Relaxed structures: TiSnPtS6

In TiSnPtS6, every S atom was replaced by Se or Te. Each began in the structure of TiSnPtS6, and the atoms and the lattice relaxed within its symmetry.

TiSnPtS6 (Cm), relaxed in rev-vdW-DF2 (VASP):
{"group": "Cm", "cell": {"a": 13.142, "b": 3.553, "c": 8.064, "beta": 104.89}, "sites": [["Pt", "2a", 0.1737, 0.5, 0.3513], ["S", "2a", 0.0207, 0.5, 0.7791], ["S", "2a", 0.1342, 0, 0.5332], ["S", "2a", 0.1998, 0, 0.1656], ["S", "2a", 0.3031, 0.5, 0.8528], ["S", "2a", 0.3629, 0.5, 0.4715], ["S", "2a", 0.4886, 0, 0.2165], ["Sn", "2a", 0.0003, 0, 0.9907], ["Ti", "2a", 0.3167, 0, 0.6394]]}

TiSnPtSe6 (Cm), relaxed in r2SCAN+rVV10 (VASP):
{"group": "Cm", "cell": {"a": 13.971, "b": 3.706, "c": 8.508, "beta": 106.11}, "sites": [["Pt", "2a", 0.173, 0.5, 0.3499], ["Se", "2a", 0.0208, 0.5, 0.7808], ["Se", "2a", 0.1355, 0, 0.5316], ["Se", "2a", 0.1982, 0, 0.1647], ["Se", "2a", 0.3046, 0.5, 0.8546], ["Se", "2a", 0.3613, 0.5, 0.4698], ["Se", "2a", 0.4884, 0, 0.2157], ["Sn", "2a", 0.0007, 0, 0.9923], ["Ti", "2a", 0.3175, 0, 0.6405]]}

TiSnPtSe6 (Cm), relaxed in rev-vdW-DF2 (VASP):
{"group": "Cm", "cell": {"a": 13.803, "b": 3.726, "c": 8.384, "beta": 105.06}, "sites": [["Pt", "2a", 0.1753, 0.5, 0.3551], ["Se", "2a", 0.0206, 0.5, 0.7726], ["Se", "2a", 0.1309, 0, 0.5381], ["Se", "2a", 0.2024, 0, 0.1645], ["Se", "2a", 0.3022, 0.5, 0.855], ["Se", "2a", 0.3654, 0.5, 0.4682], ["Se", "2a", 0.4882, 0, 0.2206], ["Sn", "2a", 0.0012, 0, 0.9919], ["Ti", "2a", 0.3138, 0, 0.6341]]}

TiSnPtTe6 (Cm), relaxed in rev-vdW-DF2 (VASP):
{"group": "Cm", "cell": {"a": 14.566, "b": 4.016, "c": 8.981, "beta": 103.63}, "sites": [["Pt", "2a", 0.1768, 0.5, 0.3577], ["Sn", "2a", 0.004, 0, 0.9957], ["Te", "2a", 0.0192, 0.5, 0.7633], ["Te", "2a", 0.1253, 0, 0.5381], ["Te", "2a", 0.2082, 0, 0.1682], ["Te", "2a", 0.2992, 0.5, 0.8552], ["Te", "2a", 0.3673, 0.5, 0.4639], ["Te", "2a", 0.4882, 0, 0.2263], ["Ti", "2a", 0.3118, 0, 0.6317]]}

TiSnPtSe6 (Cm), held on the lattice of TiSnPtS6, relaxed in r2SCAN+rVV10 (VASP):
{"group": "Cm", "cell": {"a": 13.256, "b": 3.543, "c": 8.172, "beta": 105.7}, "sites": [["Pt", "2a", 0.1753, 0.5, 0.3546], ["Se", "2a", 0.0265, 0.5, 0.7741], ["Se", "2a", 0.1263, 0, 0.5401], ["Se", "2a", 0.2061, 0, 0.1574], ["Se", "2a", 0.2984, 0.5, 0.86], ["Se", "2a", 0.3699, 0.5, 0.4669], ["Se", "2a", 0.4819, 0, 0.2184], ["Sn", "2a", 0.0014, 0, 0.9921], ["Ti", "2a", 0.3143, 0, 0.6364]]}

TiSnPtSe6 (Cm), held on the lattice of TiSnPtS6, relaxed in rev-vdW-DF2 (VASP):
{"group": "Cm", "cell": {"a": 13.141, "b": 3.553, "c": 8.064, "beta": 104.89}, "sites": [["Pt", "2a", 0.177, 0.5, 0.3575], ["Se", "2a", 0.0258, 0.5, 0.7675], ["Se", "2a", 0.1232, 0, 0.5454], ["Se", "2a", 0.2098, 0, 0.1548], ["Se", "2a", 0.2961, 0.5, 0.8609], ["Se", "2a", 0.3728, 0.5, 0.4647], ["Se", "2a", 0.4812, 0, 0.2235], ["Sn", "2a", 0.0018, 0, 0.9931], ["Ti", "2a", 0.3123, 0, 0.6325]]}
